Relaxed structures: GaAl4P2Sb3

One point defect at a time was put into GaAl4P2Sb3: Ga-on-Al antisite (next to 1 P and 3 Sb); P vacancy; Sb vacancy (next to 4 Al). The perfect cell has 30 atoms. Its lattice was held, and the atoms relaxed.

GaAl4P2Sb3 (Imm2), relaxed in r2SCAN:
{"group": "Imm2", "cell": {"a": 4.158, "b": 20.797, "c": 5.88}, "sites": [["Al", "4d", 0, 0.1888, 0.9806], ["Al", "4d", 0, 0.4, 0.0307], ["Ga", "2a", 0, 0, 0.9786], ["P", "4d", 0, 0.0952, 0.7475], ["Sb", "2b", 0, 0.5, 0.7499], ["Sb", "4d", 0, 0.2999, 0.7521]]}

GaAl4P2Sb3 (Imm2), relaxed in PBEsol:
{"group": "Imm2", "cell": {"a": 4.148, "b": 20.734, "c": 5.855}, "sites": [["Al", "4d", 0, 0.1883, 0.0194], ["Al", "4d", 0, 0.3999, 0.9691], ["Ga", "2a", 0, 0, 0.0214], ["P", "4d", 0, 0.0948, 0.2533], ["Sb", "2b", 0, 0.5, 0.2504], ["Sb", "4d", 0, 0.2995, 0.2475]]}

GaAl4P2Sb3 (Imm2), relaxed in r2SCAN+D4:
{"group": "Imm2", "cell": {"a": 4.145, "b": 20.709, "c": 5.861}, "sites": [["Al", "4d", 0, 0.1887, 0.9806], ["Al", "4d", 0, 0.4, 0.0309], ["Ga", "2a", 0, 0, 0.9787], ["P", "4d", 0, 0.0951, 0.7472], ["Sb", "2b", 0, 0.5, 0.7498], ["Sb", "4d", 0, 0.2998, 0.7522]]}

A neutral Ga-on-Al antisite (next to 1 P and 3 Sb) in GaAl4P2Sb3 (Imm2), 30-atom cell, relaxed in r2SCAN:
30
Lattice="4.158 0 5.88 8.3159 0 -5.88 -2.079 10.3985 -2.94" pbc="T T T"
Al 4.157 8.32 -5.7
Al 8.316 8.316 -5.697
Sb 6.236 4.162 -4.404
P 2.078 8.416 -4.424
P 6.236 8.421 -4.425
Al 2.078 6.468 -3.052
Al 6.24 6.472 -3.059
Ga 2.079 10.397 -3.066
Al 6.238 2.078 -2.763
Al 10.396 2.079 -2.758
P 4.158 1.978 -1.487
P 8.315 1.979 -1.487
Sb -0.001 6.228 -1.453
Sb 4.161 6.234 -1.461
Sb 8.315 6.237 -1.459
Sb 0.001 10.396 -1.47
Ga 8.314 0.001 -0.124
Ga 0.001 3.934 -0.1
Al 4.159 3.925 -0.118
Al 8.314 3.927 -0.119
Al 4.158 8.318 0.18
Sb 6.235 0.001 1.472
Sb 10.396 0 1.467
Sb 2.08 4.161 1.477
Sb 6.237 4.161 1.483
P 2.08 8.42 1.456
Al 2.078 6.469 2.825
Al 6.233 2.081 3.124
P 4.157 1.992 4.399
Ga 4.159 0.009 5.751

A neutral Ga-on-Al antisite (next to 1 P and 3 Sb) in GaAl4P2Sb3 (Imm2), 30-atom cell, relaxed in PBEsol:
30
Lattice="4.1486 0 5.8547 8.2965 0 -5.8542 -2.0743 10.3672 -2.9274" pbc="T T T"
Al 4.147 8.291 -5.674
Al 8.297 8.287 -5.671
Sb 6.222 4.157 -4.384
P 2.073 8.399 -4.409
P 6.221 8.405 -4.41
Ga 2.074 10.366 -3.053
Al 2.072 6.46 -3.037
Al 6.225 6.463 -3.046
Al 6.223 2.076 -2.75
Al 10.373 2.076 -2.744
P 4.149 1.963 -1.485
P 8.296 1.964 -1.485
Sb 4.151 6.207 -1.452
Sb 8.296 6.21 -1.45
Sb 0.001 10.365 -1.465
Sb -0.001 6.199 -1.442
Ga 8.295 0.002 -0.123
Ga 0.001 3.911 -0.097
Al 4.151 3.902 -0.117
Al 8.294 3.904 -0.118
Al 4.148 8.289 0.18
P 2.076 8.405 1.446
Sb 6.22 0 1.464
Sb 10.372 0 1.46
Sb 2.075 4.156 1.472
Sb 6.223 4.156 1.481
Al 2.075 6.461 2.814
Al 6.219 2.077 3.113
P 4.148 1.982 4.379
Ga 4.15 0.01 5.727

A neutral P vacancy in GaAl4P2Sb3 (Imm2), 30-atom cell, relaxed in r2SCAN:
29
Lattice="4.158 0 5.88 8.3159 0 -5.88 -2.079 10.3985 -2.94" pbc="T T T"
Al 8.246 3.829 -5.921
Al 8.373 8.232 -5.677
Al 4.17 8.387 -5.713
Sb 5.91 4.131 -4.653
P 6.28 8.465 -4.456
P 2.099 8.454 -4.418
Sb 6.374 0.21 -4.232
Al 6.138 6.45 -3.186
Al 2.065 6.484 -3.075
Ga -1.971 10.348 -2.965
Al 6.22 2.433 -2.565
Al 10.36 1.784 -2.417
Sb 8.217 6.285 -1.521
P 4.089 2.037 -1.439
Sb 0.015 6.131 -1.418
Sb 4.117 6.215 -1.421
Sb 0.136 10.331 -1.401
Al 7.883 3.753 -0.589
Ga 8.767 0.307 -0.451
Ga 4.286 0.049 -0.118
Al 3.974 3.91 0.02
Al 4.225 8.399 0.108
Sb 6.519 0.086 1.29
Sb 6.178 4.176 1.467
P 2.15 8.387 1.482
Sb 1.907 3.969 1.743
Al 2.077 6.412 2.849
Al 6.251 2.059 3.08
P 4.239 1.892 4.455

A neutral P vacancy in GaAl4P2Sb3 (Imm2), 30-atom cell, relaxed in PBEsol:
29
Lattice="4.1486 0 5.8547 8.2965 0 -5.8542 -2.0743 10.3672 -2.9274" pbc="T T T"
Al 8.226 3.797 -5.883
Al 4.157 8.36 -5.689
Al 8.353 8.204 -5.643
Sb 5.873 4.115 -4.65
P 2.091 8.442 -4.398
P 6.26 8.463 -4.431
Sb 6.351 0.218 -4.22
Al 6.122 6.432 -3.181
Al 2.063 6.473 -3.063
Ga -1.963 10.316 -2.949
Al 6.216 2.427 -2.556
Al 10.3 1.789 -2.367
Sb 8.198 6.246 -1.509
P 4.082 2.027 -1.441
Sb 0.022 6.096 -1.401
Sb 4.111 6.181 -1.409
Sb 0.136 10.313 -1.38
Al 7.879 3.689 -0.624
Ga 8.737 0.339 -0.46
Ga 4.276 0.057 -0.113
Al 3.962 3.883 0.035
Al 4.219 8.377 0.101
Sb 6.521 0.094 1.269
Sb 6.19 4.173 1.444
P 2.152 8.37 1.472
Sb 1.895 3.953 1.761
Al 2.079 6.401 2.84
Al 6.235 2.062 3.06
P 4.226 1.877 4.428

A neutral Sb vacancy (next to 4 Al) in GaAl4P2Sb3 (Imm2), 30-atom cell, spin-polarized, relaxed in r2SCAN:
29
Lattice="4.158 0 5.88 8.3159 0 -5.88 -2.079 10.3985 -2.94" pbc="T T T"
Al 7.721 3.876 -5.979
Al 8.306 8.276 -5.786
Al 4.16 8.349 -5.687
Sb 6.264 0.092 -4.37
P 2.081 8.382 -4.413
P 6.262 8.397 -4.408
Al 2.069 6.38 -3.09
Ga 2.085 10.381 -3.071
Al 10.359 2.054 -2.83
Al 6.257 2.267 -2.751
Al 6.272 6.739 -2.733
P 4.165 1.978 -1.472
P 8.361 2.003 -1.473
Sb -0.059 6.148 -1.511
Sb -0.039 10.371 -1.539
Sb 4.11 6.178 -1.423
Sb 8.428 6.185 -1.392
Ga 8.34 0.04 -0.105
Al 8.966 3.844 -0.015
Al 4.159 3.874 -0.033
Al 4.161 8.331 0.174
Sb 1.817 4.129 1.382
Sb 6.49 4.115 1.396
P 2.047 8.413 1.389
Sb 6.239 0.021 1.482
Al 2.055 6.45 2.727
Al 6.238 2.127 3.147
P 4.095 2.003 4.349
Ga 4.116 0.007 5.681

A neutral Sb vacancy (next to 4 Al) in GaAl4P2Sb3 (Imm2), 30-atom cell, spin-polarized, relaxed in PBEsol:
29
Lattice="4.1486 0 5.8547 8.2965 0 -5.8542 -2.0743 10.3672 -2.9274" pbc="T T T"
Al 7.694 3.845 -5.917
Al 8.285 8.248 -5.764
Al 4.15 8.324 -5.66
Sb 6.245 0.107 -4.358
P 2.073 8.367 -4.394
P 6.25 8.361 -4.385
Al 2.059 6.365 -3.079
Ga 2.085 10.362 -3.066
Al 10.335 2.061 -2.805
Al 6.242 2.315 -2.785
Al 6.266 6.651 -2.741
P 4.167 1.981 -1.49
P 8.328 2.009 -1.47
Sb -0.061 6.105 -1.491
Sb -0.038 10.351 -1.535
Sb 8.421 6.144 -1.359
Sb 4.093 6.151 -1.414
Ga 8.311 0.032 -0.117
Al 8.964 3.809 0.022
Al 4.146 3.856 -0.03
Al 4.154 8.306 0.171
Sb 1.807 4.123 1.377
Sb 6.48 4.11 1.376
P 2.042 8.392 1.38
Sb 6.224 0.031 1.476
Al 2.053 6.436 2.72
Al 6.222 2.138 3.137
P 4.088 1.999 4.339
Ga 4.106 0.005 5.654

A neutral Sb vacancy (next to 4 Al) in GaAl4P2Sb3 (Imm2), 30-atom cell, spin-polarized, relaxed in r2SCAN+D4:
29
Lattice="4.1446 0 5.8609 8.2892 0 -5.8609 -2.0723 10.3545 -2.9305" pbc="T T T"
Al 7.692 3.857 -5.948
Al 8.279 8.239 -5.768
Al 4.147 8.317 -5.669
Sb 6.245 0.101 -4.356
P 2.074 8.349 -4.4
P 6.243 8.353 -4.394
Al 2.061 6.353 -3.08
Ga 2.081 10.34 -3.063
Al 10.326 2.046 -2.819
Al 6.238 2.28 -2.75
Al 6.253 6.68 -2.736
P 4.155 1.973 -1.473
P 8.332 1.998 -1.469
Sb -0.06 6.116 -1.504
Sb -0.038 10.328 -1.536
Sb 4.096 6.15 -1.418
Sb 8.403 6.154 -1.383
Ga 8.312 0.036 -0.106
Al 8.941 3.826 -0.004
Al 4.144 3.857 -0.03
Al 4.149 8.296 0.173
Sb 1.808 4.111 1.378
Sb 6.47 4.099 1.389
P 2.04 8.379 1.383
Sb 6.219 0.023 1.477
Al 2.049 6.423 2.719
Al 6.217 2.121 3.139
P 4.082 1.997 4.336
Ga 4.102 0.008 5.662
